Relaxed structures: LiIr3

The amount of Pd in LiIr3 was varied, by putting it in place of one Ir atom (next to 8 Ir and 4 Li) in cells of 36, 20 and 8 atoms. In each cell the atoms and the lattice relaxed.

Pd substituting for Ir (next to 8 Ir and 4 Li) in LiIr3 (Imm2), 3.7% Pd, relaxed in PBEsol (VASP):
{"group": "Imm2", "cell": {"a": 8.005, "b": 8.679, "c": 13.965}, "sites": [["Ir", "2b", 0, 0.5, 0.333], ["Ir", "2b", 0, 0.5, 0.9989], ["Ir", "4c", 0.1652, 0, 0.1646], ["Ir", "4c", 0.1672, 0, 0.4993], ["Ir", "4c", 0.1681, 0, 0.8327], ["Ir", "4d", 0, 0.2363, 0.7685], ["Ir", "4d", 0, 0.2397, 0.4359], ["Ir", "4d", 0, 0.2417, 0.1021], ["Ir", "8e", 0.1654, 0.2556, 0.603], ["Ir", "8e", 0.1667, 0.2589, 0.9356], ["Ir", "8e", 0.1667, 0.2589, 0.2687], ["Li", "2a", 0, 0, 0.327], ["Li", "2a", 0, 0, 0.6606], ["Li", "2a", 0, 0, 0.9939], ["Li", "4c", 0.1658, 0.5, 0.161], ["Li", "4c", 0.1663, 0.5, 0.4958], ["Li", "4c", 0.169, 0.5, 0.8281], ["Pd", "2b", 0, 0.5, 0.6696]]}

Pd substituting for Ir (next to 8 Ir and 4 Li) in LiIr3 (Imm2), 6.67% Pd, relaxed in PBEsol (VASP):
20
Lattice="4.0001 4.339 2.3277 4.0001 -4.339 2.3277 5.3365 0 -4.6606" pbc="T T T"
Ir 4.012 0 -2.347
Ir 6.667 0 -2.349
Ir 6.667 -2.255 -0.902
Ir 9.343 -2.242 -0.909
Ir 9.343 2.242 -0.909
Ir 6.667 2.255 -0.902
Li 2.673 0 -0.092
Li 5.339 0 -0.067
Li 8 0 -0.067
Li 10.652 0 -0.074
Ir 2.667 -2.057 1.418
Ir 5.341 -2.127 1.427
Ir 7.989 -2.122 1.43
Ir 2.667 2.057 1.418
Ir 5.341 2.127 1.427
Ir 7.989 2.122 1.43
Ir 4 0 2.312
Ir 9.336 0 2.313
Pd 6.662 0 2.365
Li 8.008 0 4.585

Pd substituting for Ir (next to 8 Ir and 4 Li) in LiIr3 (Imm2), 16.7% Pd, relaxed in PBEsol (VASP):
8
Lattice="1.3339 4.3453 2.3273 -1.3339 4.3453 -2.3273 -5.3367 0 0.0007" pbc="T T T"
Ir -4.01 2.207 -0.902
Ir -1.33 2.259 -0.911
Ir -1.33 6.432 -0.911
Ir -4.01 6.484 -0.902
Pd -5.325 4.345 0.018
Ir -2.674 4.345 -0.021
Li -4 4.345 2.262
Li -1.336 4.345 2.265
